Tetragonal Mg3CdCu2 from first principles

This crystal was derived from Mg3AgCu2 (P4/mmm) by replacing Ag by Cd.

r2SCAN: meta-GGA DFT, gave the structure
HSE06: hybrid DFT, relaxed for itself

Computing times, on virtual CPUs of a shared Intel Xeon server
Method | k-points | One run
r2SCAN | 12×12×4 | 1.8 min on 1 CPU
r2SCAN+SOC | 12×12×4 | 1.9 min on 2 CPUs
HSE06 | 10×10×3 | 76 s on 4 CPUs
One run is the wall time to compute the 6-atom cell from scratch, at fixed geometry with those k-points, plus any analysis of its bands, orbitals and charges, which differs between methods.

The plasma energy is the unscreened one, from the bands' slopes on the Fermi surface, which was sampled on a fine grid of its own, and not on the k-mesh. It is not the plasmon's energy, which is shifted by transitions between bands. Among metals that have been measured, Drude fits to optical data mostly come within 10% of such values for simple and noble metals. They are up to about 40% lower for transition metals and their compounds, and lower still for strongly correlated ones. The mean over directions is a root mean square. The resistivity is only the part that phonons cause in a perfect, ordered crystal, by the Boltzmann equation with harmonic phonons and no thermal expansion. In tests, half of 74 compounds measured 1.1 to 2 times r2SCAN's value, or 1.2 to 2.1 times PBEsol's, in part from their defects. A quarter measured more, carbides often several times as much, and a few about a third less than was computed. The mean over directions is the inverse of the mean conductivity, and is near a polycrystal's value. HSE06 tends to make a metal's bands too wide and its moments too large, so a GGA is often nearer to measurement.

Property | Method and value
Formation energy (eV/atom) | r2SCAN gives −0.076, HSE06 gives −0.105
Volume per atom (Å³) | r2SCAN gives 17.01, HSE06 gives 17.59
Resistivity from phonons at 300 K (mean over directions), in μΩ cm | r2SCAN gives 4.80
Drude plasma energy (mean over directions), in eV | r2SCAN gives 8.25

It has no band gap in r2SCAN. It has none in HSE06 either.

At 0 K, r2SCAN finds no imaginary vibration in a supercell of 192 atoms.

The crystal is tetragonal (P4/mmm). Its primitive cell in JSON:
{"lattice_angstrom": [[3.2025, 0.0, 0.0], [0.0, 3.2025, 0.0], [0.0, 0.0, 9.9515]], "species": ["Mg", "Mg", "Mg", "Cu", "Cu", "Cd"], "fractional": [[0.0, 0.0, 0.0], [0.0, 0.0, 0.3016], [0.0, 0.0, 0.6984], [0.5, 0.5, 0.1488], [0.5, 0.5, 0.8512], [0.5, 0.5, 0.5]]}